Relaxed structures: LaHfAs2

In LaHfAs2, every Hf atom was replaced by Ti, Zr or Ta. Each began in the structure of LaHfAs2, and the atoms and the lattice relaxed within its symmetry.

LaHfAs2 (R-3m), relaxed in optB88-vdW (VASP):
{"group": "R-3m", "cell": {"a": 4.051, "c": 20.315}, "sites": [["As", "6c", 0, 0, 0.2391], ["Hf", "3b", 0, 0, 0.5], ["La", "3a", 0, 0, 0]]}

LaHfAs2 (R-3m), relaxed in r2SCAN+rVV10 (our DFT code):
{"group": "R-3m", "cell": {"a": 4.026, "c": 20.243}, "sites": [["As", "6c", 0, 0, 0.2389], ["Hf", "3b", 0, 0, 0.5], ["La", "3a", 0, 0, 0]]}

LaHfAs2 (R-3m), relaxed in rMS-RPBEl (VASP):
{"group": "R-3m", "cell": {"a": 4.036, "c": 20.213}, "sites": [["As", "6c", 0, 0, 0.2389], ["Hf", "3b", 0, 0, 0.5], ["La", "3a", 0, 0, 0]]}

LaHfAs2 (R-3m), relaxed in HSE06 (our DFT code):
{"group": "R-3m", "cell": {"a": 4.038, "c": 20.221}, "sites": [["As", "6c", 0, 0, 0.2391], ["Hf", "3b", 0, 0, 0.5], ["La", "3a", 0, 0, 0]]}

LaHfAs2 (R-3m), relaxed in rev-vdW-DF2 (CP2K):
{"group": "R-3m", "cell": {"a": 4.05, "c": 20.276}, "sites": [["As", "6c", 0, 0, 0.2386], ["Hf", "3b", 0, 0, 0.5], ["La", "3a", 0, 0, 0]]}

LaTiAs2 (R-3m), relaxed in PBEsol (our DFT code):
{"group": "R-3m", "cell": {"a": 3.927, "c": 19.574}, "sites": [["As", "6c", 0, 0, 0.2351], ["La", "3a", 0, 0, 0], ["Ti", "3b", 0, 0, 0.5]]}

LaTiAs2 (R-3m), relaxed in optB88-vdW (VASP):
{"group": "R-3m", "cell": {"a": 3.989, "c": 19.816}, "sites": [["As", "6c", 0, 0, 0.2354], ["La", "3a", 0, 0, 0], ["Ti", "3b", 0, 0, 0.5]]}

LaTiAs2 (R-3m), relaxed in rMS-RPBEl (VASP):
{"group": "R-3m", "cell": {"a": 3.981, "c": 19.707}, "sites": [["As", "6c", 0, 0, 0.2353], ["La", "3a", 0, 0, 0], ["Ti", "3b", 0, 0, 0.5]]}

LaTiAs2 (R-3m), relaxed in HSE06 (our DFT code):
{"group": "R-3m", "cell": {"a": 3.959, "c": 19.683}, "sites": [["As", "6c", 0, 0, 0.2347], ["La", "3a", 0, 0, 0], ["Ti", "3b", 0, 0, 0.5]]}

LaTiAs2 (R-3m), relaxed in rev-vdW-DF2 (CP2K):
{"group": "R-3m", "cell": {"a": 3.995, "c": 19.747}, "sites": [["As", "6c", 0, 0, 0.2349], ["La", "3a", 0, 0, 0], ["Ti", "3b", 0, 0, 0.5]]}

LaZrAs2 (R-3m), relaxed in optB88-vdW (VASP):
{"group": "R-3m", "cell": {"a": 4.073, "c": 20.407}, "sites": [["As", "6c", 0, 0, 0.2403], ["La", "3a", 0, 0, 0], ["Zr", "3b", 0, 0, 0.5]]}

LaZrAs2 (R-3m), relaxed in r2SCAN+rVV10 (our DFT code):
{"group": "R-3m", "cell": {"a": 4.052, "c": 20.332}, "sites": [["As", "6c", 0, 0, 0.2401], ["La", "3a", 0, 0, 0], ["Zr", "3b", 0, 0, 0.5]]}

LaZrAs2 (R-3m), relaxed in rMS-RPBEl (VASP):
{"group": "R-3m", "cell": {"a": 4.062, "c": 20.333}, "sites": [["As", "6c", 0, 0, 0.2403], ["La", "3a", 0, 0, 0], ["Zr", "3b", 0, 0, 0.5]]}

LaZrAs2 (R-3m), relaxed in HSE06 (our DFT code):
{"group": "R-3m", "cell": {"a": 4.052, "c": 20.291}, "sites": [["As", "6c", 0, 0, 0.24], ["La", "3a", 0, 0, 0], ["Zr", "3b", 0, 0, 0.5]]}

LaZrAs2 (R-3m), relaxed in rev-vdW-DF2 (CP2K):
{"group": "R-3m", "cell": {"a": 4.074, "c": 20.35}, "sites": [["As", "6c", 0, 0, 0.2399], ["La", "3a", 0, 0, 0], ["Zr", "3b", 0, 0, 0.5]]}

LaTaAs2 (R-3m), unstable to distortion according to a learned potential, relaxed in PBEsol (our DFT code):
{"group": "R-3m", "cell": {"a": 3.928, "c": 19.6}, "sites": [["As", "6c", 0, 0, 0.2364], ["La", "3a", 0, 0, 0], ["Ta", "3b", 0, 0, 0.5]]}

LaTaAs2 (R-3m), unstable to distortion according to a learned potential, relaxed in optB88-vdW (VASP):
{"group": "R-3m", "cell": {"a": 3.993, "c": 19.809}, "sites": [["As", "6c", 0, 0, 0.2365], ["La", "3a", 0, 0, 0], ["Ta", "3b", 0, 0, 0.5]]}

LaTaAs2 (R-3m), unstable to distortion according to a learned potential, relaxed in rMS-RPBEl (VASP):
{"group": "R-3m", "cell": {"a": 3.965, "c": 19.676}, "sites": [["As", "6c", 0, 0, 0.236], ["La", "3a", 0, 0, 0], ["Ta", "3b", 0, 0, 0.5]]}

LaTaAs2 (R-3m), unstable to distortion according to a learned potential, relaxed in HSE06 (our DFT code):
{"group": "R-3m", "cell": {"a": 3.954, "c": 19.728}, "sites": [["As", "6c", 0, 0, 0.2362], ["La", "3a", 0, 0, 0], ["Ta", "3b", 0, 0, 0.5]]}

LaTaAs2 (R-3m), unstable to distortion according to a learned potential, relaxed in rev-vdW-DF2 (CP2K):
{"group": "R-3m", "cell": {"a": 3.991, "c": 19.778}, "sites": [["As", "6c", 0, 0, 0.2361], ["La", "3a", 0, 0, 0], ["Ta", "3b", 0, 0, 0.5]]}

LaTaAs2 (R-3m), held on the lattice of LaHfAs2, relaxed in r2SCAN (our DFT code):
{"group": "R-3m", "cell": {"a": 4.041, "c": 20.307}, "sites": [["As", "6c", 0, 0, 0.2354], ["La", "3a", 0, 0, 0], ["Ta", "3b", 0, 0, 0.5]]}

LaTaAs2 (R-3m), held on the lattice of LaHfAs2, relaxed in PBEsol (our DFT code):
{"group": "R-3m", "cell": {"a": 3.996, "c": 20.085}, "sites": [["As", "6c", 0, 0, 0.2357], ["La", "3a", 0, 0, 0], ["Ta", "3b", 0, 0, 0.5]]}

LaTaAs2 (R-3m), held on the lattice of LaHfAs2, relaxed in optB88-vdW (VASP):
{"group": "R-3m", "cell": {"a": 4.051, "c": 20.315}, "sites": [["As", "6c", 0, 0, 0.2359], ["La", "3a", 0, 0, 0], ["Ta", "3b", 0, 0, 0.5]]}

LaTaAs2 (R-3m), held on the lattice of LaHfAs2, relaxed in rMS-RPBEl (VASP):
{"group": "R-3m", "cell": {"a": 4.036, "c": 20.214}, "sites": [["As", "6c", 0, 0, 0.2352], ["La", "3a", 0, 0, 0], ["Ta", "3b", 0, 0, 0.5]]}

LaTaAs2 (R-3m), held on the lattice of LaHfAs2, relaxed in HSE06 (our DFT code):
{"group": "R-3m", "cell": {"a": 4.038, "c": 20.221}, "sites": [["As", "6c", 0, 0, 0.2354], ["La", "3a", 0, 0, 0], ["Ta", "3b", 0, 0, 0.5]]}

LaTaAs2 (R-3m), held on the lattice of LaHfAs2, relaxed in rev-vdW-DF2 (CP2K):
{"group": "R-3m", "cell": {"a": 4.05, "c": 20.276}, "sites": [["As", "6c", 0, 0, 0.2355], ["La", "3a", 0, 0, 0], ["Ta", "3b", 0, 0, 0.5]]}
